Relaxed structures: RhSn

Biaxial strain was applied to RhSn in the (100) plane. Positive strain is tensile. The atoms and the rest of the lattice relaxed, so that the only stress is the imposed one.

RhSn (Pnma), relaxed in r2SCAN (VASP):
{"group": "Pnma", "cell": {"a": 5.833, "b": 3.905, "c": 6.607}, "sites": [["Rh", "4c", 0.0077, 0.25, 0.7813], ["Sn", "4c", 0.2112, 0.25, 0.4129]]}

RhSn (Pnma), relaxed in PBEsol (VASP):
{"group": "Pnma", "cell": {"a": 5.805, "b": 3.923, "c": 6.447}, "sites": [["Rh", "4c", 0.0107, 0.25, 0.7882], ["Sn", "4c", 0.2047, 0.25, 0.4081]]}

RhSn (Pnma), -2.4% biaxial strain in the (100) plane, relaxed in r2SCAN (VASP):
{"group": "Pnma", "cell": {"a": 5.979, "b": 3.812, "c": 6.448}, "sites": [["Rh", "4c", 0.0094, 0.25, 0.7907], ["Sn", "4c", 0.2036, 0.25, 0.413]]}

RhSn (Pnma), -2.4% biaxial strain in the (100) plane, relaxed in PBEsol (VASP):
{"group": "Pnma", "cell": {"a": 5.959, "b": 3.828, "c": 6.294}, "sites": [["Rh", "4c", 0.0124, 0.25, 0.7976], ["Sn", "4c", 0.1979, 0.25, 0.4083]]}

RhSn (Pnma), -1.2% biaxial strain in the (100) plane, relaxed in r2SCAN (VASP):
{"group": "Pnma", "cell": {"a": 5.903, "b": 3.858, "c": 6.528}, "sites": [["Rh", "4c", 0.0086, 0.25, 0.786], ["Sn", "4c", 0.2072, 0.25, 0.4129]]}

RhSn (Pnma), -1.2% biaxial strain in the (100) plane, relaxed in PBEsol (VASP):
{"group": "Pnma", "cell": {"a": 5.877, "b": 3.875, "c": 6.372}, "sites": [["Rh", "4c", 0.0116, 0.25, 0.7928], ["Sn", "4c", 0.2011, 0.25, 0.4081]]}

RhSn (Pnma), +1.2% biaxial strain in the (100) plane, relaxed in r2SCAN (VASP):
{"group": "Pnma", "cell": {"a": 5.768, "b": 3.952, "c": 6.686}, "sites": [["Rh", "4c", 0.0066, 0.25, 0.7763], ["Sn", "4c", 0.2161, 0.25, 0.4129]]}

RhSn (Pnma), +1.2% biaxial strain in the (100) plane, relaxed in PBEsol (VASP):
{"group": "Pnma", "cell": {"a": 5.738, "b": 3.97, "c": 6.526}, "sites": [["Rh", "4c", 0.0096, 0.25, 0.7829], ["Sn", "4c", 0.2093, 0.25, 0.4083]]}

RhSn (Pnma), +2.4% biaxial strain in the (100) plane, relaxed in r2SCAN (VASP):
{"group": "Pnma", "cell": {"a": 5.707, "b": 3.999, "c": 6.765}, "sites": [["Rh", "4c", 0.0053, 0.25, 0.771], ["Sn", "4c", 0.222, 0.25, 0.413]]}

RhSn (Pnma), +2.4% biaxial strain in the (100) plane, relaxed in PBEsol (VASP):
{"group": "Pnma", "cell": {"a": 5.675, "b": 4.017, "c": 6.604}, "sites": [["Rh", "4c", 0.0082, 0.25, 0.7775], ["Sn", "4c", 0.2147, 0.25, 0.4084]]}

RhSn (Pnma), +2.4% biaxial strain in the (100) plane, other dimensions held, relaxed in r2SCAN (VASP):
{"group": "Pnma", "cell": {"a": 5.832, "b": 3.999, "c": 6.765}, "sites": [["Rh", "4c", 0.005, 0.25, 0.7714], ["Sn", "4c", 0.2219, 0.25, 0.4131]]}

RhSn (Pnma), +2.4% biaxial strain in the (100) plane, other dimensions held, relaxed in PBEsol (VASP):
{"group": "Pnma", "cell": {"a": 5.804, "b": 4.017, "c": 6.604}, "sites": [["Rh", "4c", 0.0076, 0.25, 0.7777], ["Sn", "4c", 0.2154, 0.25, 0.4086]]}
